Relaxed structures: Zr6MoAg

Films of Zr6MoAg with (100) faces were cut to different thicknesses. Each has the bulk's composition, and bare surfaces. Indices refer to the conventional cell of the ordered crystal (I4/mmm). On the tetragonal axes of the simpler crystal in which Mo and Ag aren't told apart, (100) is of the type {110}. The in-plane lattice was held at the bulk's, and all atoms relaxed.

The (100) surface of Zr6MoAg (C2/m), 4.7 Å film, relaxed in r2SCAN:
16
Lattice="15.2323 0.0028 0 -0.0001 4.7146 0 0 0 15.3326" pbc="T T F"
Ag 0.001 2.358 6.13
Zr 1.735 0.001 6.379
Zr 13.498 0.003 6.379
Zr 3.942 2.358 6.689
Zr 11.291 2.36 6.689
Zr 5.99 0.001 6.837
Zr 9.243 0.002 6.837
Mo 7.617 2.359 6.953
Mo 0.001 0 8.38
Zr 1.627 2.358 8.496
Zr 13.607 2.36 8.496
Zr 3.675 0.001 8.644
Zr 11.558 0.003 8.644
Zr 5.882 2.359 8.954
Zr 9.351 2.359 8.954
Ag 7.617 0.002 9.202

The (100) surface of Zr6MoAg (C2/m), 4.7 Å film, relaxed in PBEsol:
16
Lattice="15.004 0.0014 0 -0.0005 4.6584 0 0 0 15.3326" pbc="T T F"
Ag 0 2.33 6.151
Zr 1.714 0.001 6.39
Zr 13.292 0.002 6.39
Zr 3.876 2.33 6.689
Zr 11.129 2.331 6.688
Zr 5.888 0.001 6.824
Zr 9.117 0.001 6.825
Mo 7.503 2.33 6.951
Mo 0 0 8.381
Zr 1.615 2.33 8.508
Zr 13.39 2.331 8.508
Zr 3.628 0.001 8.644
Zr 11.378 0.002 8.644
Zr 5.79 2.33 8.943
Zr 9.215 2.331 8.943
Ag 7.503 0.001 9.181

The (100) surface of Zr6MoAg (C2/m), 7.0 Å film, relaxed in r2SCAN:
24
Lattice="15.2323 0.0028 0 -0.0001 4.7146 0 0 0 17.6623" pbc="T T F"
Zr 6.017 0.001 6.462
Zr 9.217 0.003 6.461
Ag 0.001 2.358 6.497
Zr 1.676 0.001 6.612
Zr 13.558 0.003 6.612
Zr 3.901 2.358 6.63
Mo 7.617 2.359 6.62
Zr 11.333 2.36 6.63
Mo 0.001 0.001 8.831
Zr 3.8 0.001 8.832
Ag 7.617 0.002 8.831
Zr 11.434 0.003 8.831
Zr 1.769 2.358 8.831
Zr 5.911 2.359 8.831
Zr 9.323 2.36 8.831
Zr 13.465 2.36 8.831
Zr 3.901 2.358 11.032
Mo 7.617 2.359 11.043
Zr 11.333 2.36 11.032
Zr 1.676 0.001 11.051
Zr 13.558 0.003 11.05
Zr 6.017 0.001 11.201
Zr 9.217 0.003 11.201
Ag 0.001 2.358 11.165

The (100) surface of Zr6MoAg (C2/m), 7.0 Å film, relaxed in PBEsol:
24
Lattice="15.004 0.0014 0 -0.0005 4.6584 0 0 0 17.6623" pbc="T T F"
Zr 5.913 0.001 6.478
Zr 9.092 0.001 6.477
Ag 0.001 2.33 6.519
Zr 1.666 0.001 6.626
Zr 13.341 0.002 6.626
Zr 3.843 2.33 6.639
Mo 7.502 2.331 6.647
Zr 11.163 2.331 6.638
Mo 0.001 0.001 8.831
Zr 3.744 0.001 8.832
Ag 7.503 0.001 8.831
Zr 11.261 0.002 8.83
Zr 1.752 2.33 8.832
Zr 5.806 2.33 8.832
Zr 9.2 2.331 8.831
Zr 13.253 2.331 8.831
Zr 1.665 0.001 11.036
Zr 13.34 0.002 11.036
Zr 3.843 2.33 11.024
Mo 7.503 2.33 11.015
Zr 11.162 2.331 11.023
Ag 0 2.33 11.143
Zr 5.914 0.001 11.185
Zr 9.093 0.001 11.185

The (100) surface of Zr6MoAg (C2/m), 9.3 Å film, relaxed in r2SCAN:
32
Lattice="15.2323 0.0028 0 -0.0001 4.7146 0 0 0 19.9921" pbc="T T F"
Ag 0.002 2.358 6.331
Zr 1.677 0.001 6.527
Zr 6.053 0.002 6.549
Zr 13.559 0.003 6.527
Zr 9.183 0.003 6.551
Zr 3.967 2.359 6.619
Zr 11.269 2.36 6.618
Mo 7.618 2.362 6.707
Mo 0.001 0.001 8.638
Zr 3.783 0.001 8.74
Zr 11.452 0.003 8.74
Zr 1.757 2.358 8.67
Zr 13.478 2.361 8.67
Zr 5.895 2.359 8.91
Zr 9.34 2.36 8.91
Ag 7.617 0.002 8.965
Ag 0.001 2.358 11.027
Zr 1.723 0.001 11.082
Zr 13.511 0.003 11.083
Zr 5.861 0.002 11.322
Zr 9.373 0.002 11.322
Zr 3.835 2.359 11.252
Zr 11.399 2.36 11.252
Mo 7.617 2.359 11.354
Mo 0.001 4.713 13.285
Zr 3.652 0.002 13.373
Zr 11.582 0.003 13.374
Zr 1.566 2.358 13.443
Zr 13.667 2.36 13.441
Zr 5.941 2.359 13.465
Zr 9.292 2.36 13.465
Ag 7.617 0.002 13.661

The (100) surface of Zr6MoAg (C2/m), 9.3 Å film, relaxed in PBEsol:
32
Lattice="15.004 0.0014 0 -0.0005 4.6584 0 0 0 19.9921" pbc="T T F"
Ag 0.001 2.33 6.371
Zr 1.666 0.001 6.553
Zr 5.943 0.002 6.584
Zr 9.063 0.002 6.583
Zr 13.341 0.002 6.553
Zr 3.9 2.33 6.652
Mo 7.503 2.332 6.748
Zr 11.106 2.331 6.652
Mo 0.001 0.001 8.651
Zr 1.738 2.33 8.691
Zr 13.268 2.331 8.691
Zr 3.724 0.001 8.761
Zr 11.282 0.002 8.762
Zr 5.795 2.33 8.925
Zr 9.211 2.331 8.925
Ag 7.503 0.001 8.974
Ag 0.001 2.33 11.019
Zr 1.709 0.001 11.067
Zr 13.297 0.002 11.067
Zr 3.78 2.33 11.231
Zr 11.226 2.331 11.23
Zr 5.766 0.001 11.301
Zr 9.241 0.002 11.301
Mo 7.503 2.331 11.341
Mo 0.001 4.658 13.244
Zr 3.605 0.001 13.34
Zr 11.402 0.002 13.34
Zr 1.561 2.33 13.409
Zr 5.838 2.33 13.439
Zr 9.168 2.331 13.439
Zr 13.445 2.331 13.409
Ag 7.503 0.001 13.621

The (100) surface of Zr6MoAg (C2/m), 11.6 Å film, relaxed in r2SCAN:
40
Lattice="15.2323 0.0028 0 -0.0001 4.7146 0 0 0 22.3218" pbc="T T F"
Ag 0.001 2.358 6.369
Zr 6.02 0.002 6.463
Zr 9.214 0.003 6.462
Zr 1.647 0.001 6.567
Zr 13.588 0.003 6.567
Zr 3.91 2.359 6.615
Mo 7.617 2.36 6.605
Zr 11.324 2.36 6.614
Mo 0.001 0.001 8.736
Zr 3.754 0.002 8.743
Zr 11.481 0.003 8.743
Zr 1.721 2.359 8.747
Zr 13.514 2.361 8.746
Ag 7.618 0.002 8.813
Zr 5.91 2.359 8.822
Zr 9.325 2.36 8.823
Zr 1.75 0.001 11.161
Zr 5.909 0.002 11.161
Zr 9.326 0.003 11.161
Zr 13.485 0.003 11.161
Ag 0.001 2.358 11.161
Zr 3.846 2.359 11.16
Mo 7.618 2.36 11.161
Zr 11.39 2.36 11.161
Ag 7.618 0.002 13.509
Zr 5.91 2.359 13.499
Zr 9.325 2.36 13.5
Mo 0.002 0.001 13.586
Zr 3.754 0.001 13.579
Zr 11.481 0.003 13.579
Zr 1.722 2.358 13.575
Zr 13.514 2.361 13.575
Zr 3.911 2.359 15.707
Mo 7.618 2.359 15.717
Zr 11.325 2.36 15.707
Zr 1.647 0.001 15.755
Zr 13.588 0.003 15.755
Zr 6.021 0.002 15.86
Zr 9.215 0.003 15.858
Ag 0.001 2.358 15.953

The (100) surface of Zr6MoAg (C2/m), 11.6 Å film, relaxed in PBEsol:
40
Lattice="15.004 0.0014 0 -0.0005 4.6584 0 0 0 22.3218" pbc="T T F"
Ag 0.001 2.33 6.419
Zr 5.913 0.001 6.5
Zr 9.094 0.002 6.501
Zr 1.636 0.001 6.611
Zr 13.371 0.002 6.611
Zr 3.849 2.33 6.663
Mo 7.503 2.331 6.658
Zr 11.157 2.331 6.663
Mo 0.002 0.001 8.772
Zr 3.702 0.001 8.778
Ag 7.503 0.002 8.832
Zr 11.305 0.002 8.778
Zr 1.701 2.33 8.779
Zr 13.306 2.331 8.779
Zr 5.811 2.331 8.852
Zr 9.195 2.331 8.852
Zr 1.735 0.001 11.161
Zr 5.809 0.001 11.161
Zr 9.198 0.002 11.161
Zr 13.271 0.002 11.161
Ag 0.001 2.33 11.161
Zr 3.792 2.33 11.161
Mo 7.503 2.331 11.161
Zr 11.215 2.331 11.161
Zr 3.701 0.001 13.544
Ag 7.504 0.002 13.49
Zr 11.305 0.002 13.544
Zr 1.701 2.33 13.543
Zr 5.811 2.331 13.47
Zr 9.195 2.331 13.47
Zr 13.305 2.331 13.543
Mo 0.001 0.001 13.55
Zr 1.636 0.001 15.711
Zr 13.371 0.002 15.711
Zr 3.849 2.33 15.659
Mo 7.503 2.33 15.664
Zr 11.157 2.331 15.659
Zr 5.913 0.001 15.821
Zr 9.094 0.002 15.821
Ag 0.001 2.33 15.903
